Relaxed structures: Sr2LaTaAs4

Films of Sr2LaTaAs4 with (100) faces were cut to different thicknesses. Each has the bulk's composition, and bare surfaces. Indices refer to the conventional cell of the ordered crystal (C2/m). The in-plane lattice was held at the bulk's, and all atoms relaxed.

The (100) surface of Sr2LaTaAs4 (C2/m), 7.1 Å film, relaxed in PBE (GPAW):
8
Lattice="4.1214 0 0 0 7.2663 0 0 0 19.848" pbc="T T F"
Sr 0 6.162 6.865
As 0 3.397 8.291
As 2.061 0.393 8.405
Ta 0 1.299 9.924
La 2.061 4.932 9.924
As 2.061 2.205 11.443
As 0 6.468 11.557
Sr 0 3.703 12.983

The (100) surface of Sr2LaTaAs4 (C2/m), 14.3 Å film, relaxed in PBE (GPAW):
16
Lattice="4.1214 0 0 0 7.2663 0 0 0 26.9762" pbc="T T F"
Sr 0 6.166 6.874
As 0 3.448 8.287
As 2.061 0.401 8.368
Ta 0 1.413 9.875
La 2.061 4.965 9.965
As 2.061 2.313 11.366
As 0 6.462 11.548
Sr 0 3.738 13.344
Sr 2.061 0.159 13.632
As 2.061 4.702 15.428
As 0 1.585 15.611
La 0 6.198 17.011
Ta 2.061 2.485 17.101
As 0 3.497 18.608
As 2.061 0.449 18.689
Sr 2.061 4.998 20.102

The (100) surface of Sr2LaTaAs4 (C2/m), 21.4 Å film, relaxed in PBE (GPAW):
24
Lattice="4.1214 0 0 0 7.2663 0 0 0 34.1044" pbc="T T F"
Sr 0 6.152 6.867
As 0 3.432 8.281
As 2.061 0.386 8.363
Ta 0 1.398 9.872
La 2.061 4.955 9.959
As 2.061 2.307 11.362
As 0 6.446 11.541
Sr 0 3.74 13.342
Sr 2.061 0.16 13.627
As 2.061 4.734 15.435
As 0 1.586 15.575
Ta 2.061 2.598 17.052
La 0 6.232 17.052
As 0 3.611 18.53
As 2.061 0.463 18.67
Sr 2.061 5.037 20.477
Sr 0 1.457 20.763
As 0 6.018 22.563
As 2.061 2.89 22.742
La 2.061 0.242 24.146
Ta 0 3.799 24.233
As 2.061 4.811 25.741
As 0 1.765 25.823
Sr 0 6.311 27.237
